Relaxed structures: Cs2Pt

In Cs2Pt, every Cs atom was replaced by Li or Na. Each began in the structure of Cs2Pt, and the atoms and the lattice relaxed within its symmetry.

Cs2Pt (P63/mmc), unstable to distortion according to a learned potential, relaxed in PBEsol (ABINIT) (doubtful):
{"group": "P6_3/mmc", "cell": {"a": 5.664, "c": 7.701}, "sites": [["Cs", "2a", 0, 0, 0], ["Cs", "2d", "1/3", "2/3", 0.75], ["Pt", "2c", "1/3", "2/3", 0.25]]}

Cs2Pt (P63/mmc), unstable to distortion according to a learned potential, relaxed in rSCAN (GPAW):
{"group": "P6_3/mmc", "cell": {"a": 5.803, "c": 7.926}, "sites": [["Cs", "2a", 0, 0, 0], ["Cs", "2d", "1/3", "2/3", 0.75], ["Pt", "2c", "1/3", "2/3", 0.25]]}

Cs2Pt (P63/mmc), unstable to distortion according to a learned potential, relaxed in LDA (SIESTA):
{"group": "P6_3/mmc", "cell": {"a": 5.508, "c": 7.16}, "sites": [["Cs", "2a", 0, 0, 0], ["Cs", "2d", "1/3", "2/3", 0.75], ["Pt", "2c", "1/3", "2/3", 0.25]]}

Li2Pt (P63/mmc), unstable to distortion according to a learned potential, relaxed in rSCAN (GPAW):
{"group": "P6_3/mmc", "cell": {"a": 4.294, "c": 5.118}, "sites": [["Li", "2a", 0, 0, 0], ["Li", "2d", "1/3", "2/3", 0.75], ["Pt", "2c", "1/3", "2/3", 0.25]]}

Li2Pt (P63/mmc), unstable to distortion according to a learned potential, relaxed in LDA (SIESTA):
{"group": "P6_3/mmc", "cell": {"a": 4.19, "c": 4.928}, "sites": [["Li", "2a", 0, 0, 0], ["Li", "2d", "1/3", "2/3", 0.75], ["Pt", "2c", "1/3", "2/3", 0.25]]}

Na2Pt (P63/mmc), relaxed in PBEsol (ABINIT) (doubtful):
{"group": "P6_3/mmc", "cell": {"a": 4.882, "c": 6.01}, "sites": [["Na", "2a", 0, 0, 0], ["Na", "2d", "1/3", "2/3", 0.75], ["Pt", "2c", "1/3", "2/3", 0.25]]}

Na2Pt (P63/mmc), relaxed in rSCAN (GPAW):
{"group": "P6_3/mmc", "cell": {"a": 4.876, "c": 6.077}, "sites": [["Na", "2a", 0, 0, 0], ["Na", "2d", "1/3", "2/3", 0.75], ["Pt", "2c", "1/3", "2/3", 0.25]]}

Na2Pt (P63/mmc), relaxed in LDA (SIESTA):
{"group": "P6_3/mmc", "cell": {"a": 4.763, "c": 5.819}, "sites": [["Na", "2a", 0, 0, 0], ["Na", "2d", "1/3", "2/3", 0.75], ["Pt", "2c", "1/3", "2/3", 0.25]]}
